Relaxed structures: HfRh3Ge2

In HfRh3Ge2, one Hf atom in 6 was replaced by Nb or Ta. All runs used one cell of 36 atoms, in which the atoms and the lattice relaxed.

HfRh3Ge2 (P63/mmc), relaxed in r2SCAN+SOC:
{"group": "P6_3/mmc", "cell": {"a": 4.243, "c": 11.646}, "sites": [["Ge", "4f", "1/3", "2/3", 0.5934], ["Hf", "2b", 0, 0, 0.25], ["Rh", "2a", 0, 0, 0], ["Rh", "4f", "1/3", "2/3", 0.1265]]}

HfRh3Ge2 (P63/mmc), relaxed in HSE06:
{"group": "P6_3/mmc", "cell": {"a": 4.227, "c": 11.646}, "sites": [["Ge", "4f", "1/3", "2/3", 0.5919], ["Hf", "2b", 0, 0, 0.25], ["Rh", "2a", 0, 0, 0], ["Rh", "4f", "1/3", "2/3", 0.1262]]}

HfRh3Ge2 (P63/mmc), relaxed in HISS:
{"group": "P6_3/mmc", "cell": {"a": 4.213, "c": 11.592}, "sites": [["Ge", "4f", "1/3", "2/3", 0.5917], ["Hf", "2b", 0, 0, 0.25], ["Rh", "2a", 0, 0, 0], ["Rh", "4f", "1/3", "2/3", 0.1255]]}

Nb substituting for Hf in HfRh3Ge2 (P63/mmc), 1 in 6, relaxed in r2SCAN:
{"group": "P-62m", "cell": {"a": 7.342, "c": 11.618}, "sites": [["Ge", "6i", 0, 0.3344, 0.3438], ["Ge", "6i", 0, 0.6669, 0.1573], ["Hf", "1a", 0, 0, 0], ["Hf", "2c", "1/3", "2/3", 0], ["Hf", "2d", "1/3", "2/3", 0.5], ["Nb", "1b", 0, 0, 0.5], ["Rh", "2e", 0, 0, 0.2518], ["Rh", "4h", "1/3", "2/3", 0.2513], ["Rh", "6i", 0, 0.3335, 0.124], ["Rh", "6i", 0, 0.6701, 0.3782]]}

Nb substituting for Hf in HfRh3Ge2 (P63/mmc), 1 in 6, relaxed in PBEsol:
{"group": "P-62m", "cell": {"a": 7.317, "c": 11.529}, "sites": [["Ge", "6i", 0, 0.3331, 0.344], ["Ge", "6i", 0, 0.6657, 0.1548], ["Hf", "1b", 0, 0, 0.5], ["Hf", "2c", "1/3", "2/3", 0], ["Hf", "2d", "1/3", "2/3", 0.5], ["Nb", "1a", 0, 0, 0], ["Rh", "2e", 0, 0, 0.2482], ["Rh", "4h", "1/3", "2/3", 0.2488], ["Rh", "6i", 0, 0.3299, 0.1214], ["Rh", "6i", 0, 0.6665, 0.3764]]}

Nb substituting for Hf in HfRh3Ge2 (P63/mmc), 1 in 6, relaxed in r2SCAN+SOC:
{"group": "P-62m", "cell": {"a": 7.342, "c": 11.616}, "sites": [["Ge", "6i", 0, 0.3331, 0.3428], ["Ge", "6i", 0, 0.6656, 0.1562], ["Hf", "1b", 0, 0, 0.5], ["Hf", "2c", "1/3", "2/3", 0], ["Hf", "2d", "1/3", "2/3", 0.5], ["Nb", "1a", 0, 0, 0], ["Rh", "2e", 0, 0, 0.2483], ["Rh", "4h", "1/3", "2/3", 0.2487], ["Rh", "6i", 0, 0.3299, 0.1217], ["Rh", "6i", 0, 0.6665, 0.3761]]}

Nb substituting for Hf in HfRh3Ge2 (P63/mmc), 1 in 6, relaxed in HSE06:
{"group": "P-62m", "cell": {"a": 7.313, "c": 11.603}, "sites": [["Ge", "6i", 0, 0.3341, 0.3428], ["Ge", "6i", 0, 0.667, 0.1587], ["Hf", "1a", 0, 0, 0], ["Hf", "2c", "1/3", "2/3", 0], ["Hf", "2d", "1/3", "2/3", 0.5], ["Nb", "1b", 0, 0, 0.5], ["Rh", "2e", 0, 0, 0.252], ["Rh", "4h", "1/3", "2/3", 0.2515], ["Rh", "6i", 0, 0.3336, 0.1243], ["Rh", "6i", 0, 0.6702, 0.3782]]}

Nb substituting for Hf in HfRh3Ge2 (P63/mmc), 1 in 6, relaxed in HISS:
{"group": "P-62m", "cell": {"a": 7.289, "c": 11.546}, "sites": [["Ge", "6i", 0, 0.3339, 0.3428], ["Ge", "6i", 0, 0.6669, 0.159], ["Hf", "1a", 0, 0, 0], ["Hf", "2c", "1/3", "2/3", 0], ["Hf", "2d", "1/3", "2/3", 0.5], ["Nb", "1b", 0, 0, 0.5], ["Rh", "2e", 0, 0, 0.2521], ["Rh", "4h", "1/3", "2/3", 0.2515], ["Rh", "6i", 0, 0.3336, 0.1251], ["Rh", "6i", 0, 0.67, 0.3775]]}

Ta substituting for Hf in HfRh3Ge2 (P63/mmc), 1 in 6, relaxed in r2SCAN:
{"group": "P-62m", "cell": {"a": 7.341, "c": 11.613}, "sites": [["Ge", "6i", 0, 0.3328, 0.3428], ["Ge", "6i", 0, 0.6646, 0.1562], ["Hf", "1b", 0, 0, 0.5], ["Hf", "2c", "1/3", "2/3", 0], ["Hf", "2d", "1/3", "2/3", 0.5], ["Rh", "2e", 0, 0, 0.2479], ["Rh", "4h", "1/3", "2/3", 0.2484], ["Rh", "6i", 0, 0.3284, 0.1214], ["Rh", "6i", 0, 0.6663, 0.3759], ["Ta", "1a", 0, 0, 0]]}

Ta substituting for Hf in HfRh3Ge2 (P63/mmc), 1 in 6, relaxed in PBEsol:
{"group": "P-62m", "cell": {"a": 7.317, "c": 11.523}, "sites": [["Ge", "6i", 0, 0.3351, 0.3452], ["Ge", "6i", 0, 0.6671, 0.1559], ["Hf", "1a", 0, 0, 0], ["Hf", "2c", "1/3", "2/3", 0], ["Hf", "2d", "1/3", "2/3", 0.5], ["Rh", "2e", 0, 0, 0.2521], ["Rh", "4h", "1/3", "2/3", 0.2514], ["Rh", "6i", 0, 0.3336, 0.1237], ["Rh", "6i", 0, 0.6712, 0.3787], ["Ta", "1b", 0, 0, 0.5]]}

Ta substituting for Hf in HfRh3Ge2 (P63/mmc), 1 in 6, relaxed in r2SCAN+SOC:
{"group": "P-62m", "cell": {"a": 7.341, "c": 11.61}, "sites": [["Ge", "6i", 0, 0.3328, 0.3429], ["Ge", "6i", 0, 0.6646, 0.1561], ["Hf", "1b", 0, 0, 0.5], ["Hf", "2c", "1/3", "2/3", 0], ["Hf", "2d", "1/3", "2/3", 0.5], ["Rh", "2e", 0, 0, 0.2479], ["Rh", "4h", "1/3", "2/3", 0.2484], ["Rh", "6i", 0, 0.3284, 0.1214], ["Rh", "6i", 0, 0.6663, 0.3759], ["Ta", "1a", 0, 0, 0]]}

Ta substituting for Hf in HfRh3Ge2 (P63/mmc), 1 in 6, relaxed in HSE06:
{"group": "P-62m", "cell": {"a": 7.313, "c": 11.604}, "sites": [["Ge", "6i", 0, 0.3351, 0.3427], ["Ge", "6i", 0, 0.6672, 0.1586], ["Hf", "1a", 0, 0, 0], ["Hf", "2c", "1/3", "2/3", 0], ["Hf", "2d", "1/3", "2/3", 0.5], ["Rh", "2e", 0, 0, 0.2522], ["Rh", "4h", "1/3", "2/3", 0.2517], ["Rh", "6i", 0, 0.3337, 0.1244], ["Rh", "6i", 0, 0.6716, 0.3785], ["Ta", "1b", 0, 0, 0.5]]}

Ta substituting for Hf in HfRh3Ge2 (P63/mmc), 1 in 6, relaxed in HISS:
{"group": "P-62m", "cell": {"a": 7.287, "c": 11.553}, "sites": [["Ge", "6i", 0, 0.3328, 0.341], ["Ge", "6i", 0, 0.6652, 0.1574], ["Hf", "1b", 0, 0, 0.5], ["Hf", "2c", "1/3", "2/3", 0], ["Hf", "2d", "1/3", "2/3", 0.5], ["Rh", "2e", 0, 0, 0.2478], ["Rh", "4h", "1/3", "2/3", 0.2482], ["Rh", "6i", 0, 0.3287, 0.1221], ["Rh", "6i", 0, 0.6663, 0.3749], ["Ta", "1a", 0, 0, 0]]}
